Relaxed structures: ZrSnPtS6

In ZrSnPtS6, one Zr atom in 4 was replaced by In or Ta. All runs used one cell of 36 atoms, in which the atoms and the lattice relaxed.

ZrSnPtS6 (P3m1), relaxed in r2SCAN+D3(BJ)-ATM:
{"group": "P3m1", "cell": {"a": 3.623, "c": 17.122}, "sites": [["Pt", "1a", 0, 0, 0.3343], ["S", "1b", "1/3", "2/3", 0.0935], ["S", "1b", "1/3", "2/3", 0.4037], ["S", "1b", "1/3", "2/3", 0.744], ["S", "1c", "2/3", "1/3", 0.265], ["S", "1c", "2/3", "1/3", 0.5728], ["S", "1c", "2/3", "1/3", 0.9211], ["Sn", "1a", 0, 0, 0.0072], ["Zr", "1a", 0, 0, 0.6584]]}

In substituting for Zr in ZrSnPtS6 (P3m1), 1 in 4, relaxed in r2SCAN+D3(BJ):
{"group": "P3m1", "cell": {"a": 7.267, "c": 16.511}, "sites": [["In", "1a", 0, 0, 0.6471], ["Pt", "1a", 0, 0, 0.3396], ["Pt", "3d", 0.0001, 0.5001, 0.3395], ["S", "1b", "1/3", "2/3", 0.2676], ["S", "1b", "1/3", "2/3", 0.5649], ["S", "1b", "1/3", "2/3", 0.919], ["S", "1c", "2/3", "1/3", 0.0973], ["S", "1c", "2/3", "1/3", 0.4103], ["S", "1c", "2/3", "1/3", 0.7426], ["S", "3d", 0.1666, 0.3331, 0.0971], ["S", "3d", 0.1667, 0.3335, 0.4104], ["S", "3d", 0.1679, 0.3359, 0.7416], ["S", "3d", 0.3332, 0.1666, 0.2677], ["S", "3d", 0.3336, 0.1668, 0.919], ["S", "3d", 0.3453, 0.1727, 0.5627], ["Sn", "1a", 0, 0, 0.0075], ["Sn", "3d", 0.5, 0, 0.0077], ["Zr", "3d", 0.0015, 0.5007, 0.6555]]}

In substituting for Zr in ZrSnPtS6 (P3m1), 1 in 4, relaxed in rVV10:
{"group": "P3m1", "cell": {"a": 7.404, "c": 16.388}, "sites": [["In", "1a", 0, 0, 0.6469], ["Pt", "1a", 0, 0, 0.337], ["Pt", "3d", 0.0002, 0.5001, 0.3368], ["S", "1b", "1/3", "2/3", 0.2631], ["S", "1b", "1/3", "2/3", 0.5659], ["S", "1b", "1/3", "2/3", 0.9173], ["S", "1c", "2/3", "1/3", 0.1009], ["S", "1c", "2/3", "1/3", 0.4096], ["S", "1c", "2/3", "1/3", 0.7455], ["S", "3d", 0.1666, 0.3331, 0.1007], ["S", "3d", 0.1668, 0.3336, 0.4098], ["S", "3d", 0.1687, 0.3373, 0.7445], ["S", "3d", 0.3331, 0.1666, 0.2633], ["S", "3d", 0.3336, 0.1668, 0.9173], ["S", "3d", 0.3483, 0.1741, 0.5631], ["Sn", "1a", 0, 0, 0.0083], ["Sn", "3d", 0.5, 0, 0.0086], ["Zr", "3d", 0.0019, 0.501, 0.6577]]}

In substituting for Zr in ZrSnPtS6 (P3m1), 1 in 4, relaxed in r2SCAN+D3(BJ)-ATM:
{"group": "P3m1", "cell": {"a": 7.273, "c": 16.651}, "sites": [["In", "1a", 0, 0, 0.647], ["Pt", "1a", 0, 0, 0.3404], ["Pt", "3d", 0.0001, 0.5, 0.3403], ["S", "1b", "1/3", "2/3", 0.2689], ["S", "1b", "1/3", "2/3", 0.5653], ["S", "1b", "1/3", "2/3", 0.9193], ["S", "1c", "2/3", "1/3", 0.096], ["S", "1c", "2/3", "1/3", 0.4105], ["S", "1c", "2/3", "1/3", 0.7415], ["S", "3d", 0.1666, 0.3331, 0.0959], ["S", "3d", 0.1667, 0.3335, 0.4105], ["S", "3d", 0.168, 0.336, 0.7406], ["S", "3d", 0.3332, 0.1666, 0.269], ["S", "3d", 0.3336, 0.1668, 0.9193], ["S", "3d", 0.3452, 0.1726, 0.5632], ["Sn", "1a", 0, 0, 0.007], ["Sn", "3d", 0.5, 0, 0.0073], ["Zr", "3d", 0.0015, 0.5007, 0.6552]]}

Ta substituting for Zr in ZrSnPtS6 (P3m1), 1 in 4, spin-polarized, relaxed in r2SCAN+D3(BJ):
{"group": "P3m1", "cell": {"a": 7.184, "c": 16.989}, "sites": [["Pt", "1a", 0, 0, 0.3349], ["Pt", "3d", 0.5, 0, 0.3351], ["S", "1b", "1/3", "2/3", 0.2644], ["S", "1b", "1/3", "2/3", 0.5715], ["S", "1b", "1/3", "2/3", 0.9187], ["S", "1c", "2/3", "1/3", 0.0937], ["S", "1c", "2/3", "1/3", 0.406], ["S", "1c", "2/3", "1/3", 0.7459], ["S", "3d", 0.1605, 0.321, 0.7446], ["S", "3d", 0.1665, 0.333, 0.4058], ["S", "3d", 0.1668, 0.3335, 0.0937], ["S", "3d", 0.321, 0.1605, 0.5726], ["S", "3d", 0.3332, 0.1666, 0.9189], ["S", "3d", 0.3335, 0.1668, 0.2643], ["Sn", "1a", 0, 0, 0.0063], ["Sn", "3d", 0.5, 0, 0.0062], ["Ta", "1a", 0, 0, 0.6586], ["Zr", "3d", 0, 0.5, 0.6587]]}

Ta substituting for Zr in ZrSnPtS6 (P3m1), 1 in 4, spin-polarized, relaxed in rVV10:
{"group": "P3m1", "cell": {"a": 7.311, "c": 16.831}, "sites": [["Pt", "1a", 0, 0, 0.3338], ["Pt", "3d", 0.5, 0.0001, 0.334], ["S", "1b", "1/3", "2/3", 0.2613], ["S", "1b", "1/3", "2/3", 0.5705], ["S", "1b", "1/3", "2/3", 0.9168], ["S", "1c", "2/3", "1/3", 0.0975], ["S", "1c", "2/3", "1/3", 0.4069], ["S", "1c", "2/3", "1/3", 0.747], ["S", "3d", 0.1608, 0.3215, 0.746], ["S", "3d", 0.1665, 0.333, 0.4068], ["S", "3d", 0.1667, 0.3335, 0.0975], ["S", "3d", 0.3214, 0.1607, 0.5714], ["S", "3d", 0.3331, 0.1666, 0.917], ["S", "3d", 0.3335, 0.1668, 0.2611], ["Sn", "1a", 0, 0, 0.0073], ["Sn", "3d", 0, 0.5, 0.0072], ["Ta", "1a", 0, 0, 0.6589], ["Zr", "3d", 0.5, 0, 0.6588]]}

Ta substituting for Zr in ZrSnPtS6 (P3m1), 1 in 4, spin-polarized, relaxed in r2SCAN+D3(BJ)-ATM:
{"group": "P3m1", "cell": {"a": 7.191, "c": 17.163}, "sites": [["Pt", "1a", 0, 0, 0.3351], ["Pt", "3d", 0.5, 0, 0.3353], ["S", "1b", "1/3", "2/3", 0.2653], ["S", "1b", "1/3", "2/3", 0.5726], ["S", "1b", "1/3", "2/3", 0.9191], ["S", "1c", "2/3", "1/3", 0.0924], ["S", "1c", "2/3", "1/3", 0.4055], ["S", "1c", "2/3", "1/3", 0.7452], ["S", "3d", 0.1605, 0.321, 0.744], ["S", "3d", 0.1665, 0.333, 0.4053], ["S", "3d", 0.1667, 0.3335, 0.0924], ["S", "3d", 0.321, 0.1605, 0.5737], ["S", "3d", 0.3332, 0.1666, 0.9193], ["S", "3d", 0.3335, 0.1667, 0.2652], ["Sn", "1a", 0, 0, 0.0059], ["Sn", "3d", 0.5, 0, 0.0058], ["Ta", "1a", 0, 0, 0.6589], ["Zr", "3d", 0, 0.5, 0.659]]}
